Crystal record: In4PS3 (I4/mmm)

This crystal was built from In4AsS3 (I4/mmm) by replacing As by P.

Method
We optimised the atoms and lattice with plane-wave PBEsol, keeping the symmetry. For comparison we relaxed it with the hybrid HSE06 and the machine-learned potential PET-OMat-S.

Computing times, on virtual CPUs of a shared AMD EPYC server
Method | k-points | One run
PBEsol | 9×9×9 | 39 s on 1 CPU
r2SCAN | 9×9×9 | 69 s on 1 CPU
HSE06 | 7×7×7 | 33 s on 8 CPUs
PET-OMat-S | n/a | under 1 s on 1 CPU
One run is the wall time to compute the 8-atom cell from scratch, at fixed geometry with those k-points, plus any analysis of its bands, orbitals and charges, which differs between methods.

The formation energy's elemental references include orthorhombic P and the S8 molecule. The resistivity is only the part that phonons cause in a perfect, ordered crystal, by the Boltzmann equation with harmonic phonons and no thermal expansion. In tests, half of 74 compounds measured 1.1 to 2 times r2SCAN's value, or 1.2 to 2.1 times PBEsol's, in part from their defects. A quarter measured more, carbides often several times as much, and a few about a third less than was computed. The mean over directions is the inverse of the mean conductivity, and is near a polycrystal's value. HSE06 tends to make a metal's bands too wide and its moments too large, so a GGA is often nearer to measurement.

Properties
Property | PBEsol | HSE06 | PET-OMat-S
Formation energy (eV/atom) | −0.408 | −0.379 | −0.353
Volume per atom (Å³) | 21.17 | 21.64 | 22.35
Resistivity from phonons at 300 K (mean over directions), in μΩ cm | 22.7 | n/a | n/a
Bulk modulus (GPa) | 73 | 71 | 60

It has no band gap in PBEsol, and the states at the Fermi level are mainly In s and S p. It has none in HSE06 either. r2SCAN in a DFT program disagrees on the resistivity from phonons at 300 K (mean over directions), giving 35.1 μΩ cm.

Stability
At 0 K, PBEsol finds no imaginary vibration in a supercell of 64 atoms.

Structure
The crystal is tetragonal, I4/mmm (No. 139), with a = 5.520 Å, c = 11.117 Å. Its sites are S 2b (0, 0, 1/2), 4d (0, 1/2, 1/4); P 2a (0, 0, 0); In 4c (0, 1/2, 0), 4e (0, 0, 0.2445).